Relaxed structures: Mo3VSe5Te3

In Mo3VSe5Te3, a fraction x of the Mo atoms was replaced by W. Every composition used one cell of 12 atoms with 3 of these sites, and the atoms and the lattice relaxed.

Mo3VSe5Te3 (Pm), relaxed in rev-vdW-DF2 (VASP):
{"group": "Pm", "cell": {"a": 5.872, "b": 3.394, "c": 13.412, "beta": 90.4}, "sites": [["Mo", "1a", 0.1901, 0, 0.7403], ["Mo", "1a", 0.8209, 0, 0.2555], ["Mo", "1b", 0.3208, 0.5, 0.2557], ["Se", "1a", 0.1521, 0, 0.1344], ["Se", "1a", 0.8378, 0, 0.6278], ["Se", "1b", 0.3491, 0.5, 0.6182], ["Se", "1b", 0.3522, 0.5, 0.8636], ["Se", "1b", 0.656, 0.5, 0.3765], ["Te", "1a", 0.1557, 0, 0.3965], ["Te", "1a", 0.8461, 0, 0.8764], ["Te", "1b", 0.651, 0.5, 0.1144], ["V", "1b", 0.668, 0.5, 0.7406]]}

Mo2WVSe5Te3 (Pm), relaxed in rev-vdW-DF2 (VASP):
{"group": "Pm", "cell": {"a": 5.873, "b": 3.393, "c": 13.464, "beta": 90.39}, "sites": [["Mo", "1a", 0.8204, 0, 0.2555], ["Mo", "1b", 0.3204, 0.5, 0.2556], ["Se", "1a", 0.1517, 0, 0.1347], ["Se", "1a", 0.8391, 0, 0.6279], ["Se", "1b", 0.3493, 0.5, 0.6184], ["Se", "1b", 0.3522, 0.5, 0.8634], ["Se", "1b", 0.6554, 0.5, 0.376], ["Te", "1a", 0.1553, 0, 0.3958], ["Te", "1a", 0.846, 0, 0.8764], ["Te", "1b", 0.6507, 0.5, 0.1149], ["V", "1b", 0.6693, 0.5, 0.741], ["W", "1a", 0.1901, 0, 0.7403]]}

MoW2VSe5Te3 (Pm), relaxed in rev-vdW-DF2 (VASP):
{"group": "Pm", "cell": {"a": 5.874, "b": 3.394, "c": 13.48, "beta": 90.4}, "sites": [["Mo", "1b", 0.3192, 0.5, 0.2556], ["Se", "1a", 0.1512, 0, 0.1344], ["Se", "1a", 0.8393, 0, 0.6281], ["Se", "1b", 0.3496, 0.5, 0.6187], ["Se", "1b", 0.3525, 0.5, 0.8632], ["Se", "1b", 0.6552, 0.5, 0.376], ["Te", "1a", 0.1561, 0, 0.3961], ["Te", "1a", 0.8463, 0, 0.8763], ["Te", "1b", 0.6494, 0.5, 0.1148], ["V", "1b", 0.6698, 0.5, 0.7411], ["W", "1a", 0.1902, 0, 0.7404], ["W", "1a", 0.8211, 0, 0.2554]]}

W3VSe5Te3 (Pm), relaxed in rev-vdW-DF2 (VASP):
{"group": "Pm", "cell": {"a": 5.872, "b": 3.394, "c": 13.497, "beta": 90.43}, "sites": [["Se", "1a", 0.1516, 0, 0.1343], ["Se", "1a", 0.8386, 0, 0.6282], ["Se", "1b", 0.349, 0.5, 0.6189], ["Se", "1b", 0.3521, 0.5, 0.863], ["Se", "1b", 0.6557, 0.5, 0.3763], ["Te", "1a", 0.1559, 0, 0.3963], ["Te", "1a", 0.8459, 0, 0.8761], ["Te", "1b", 0.6509, 0.5, 0.1144], ["V", "1b", 0.6694, 0.5, 0.7411], ["W", "1a", 0.1897, 0, 0.7404], ["W", "1a", 0.8206, 0, 0.2554], ["W", "1b", 0.3206, 0.5, 0.2556]]}
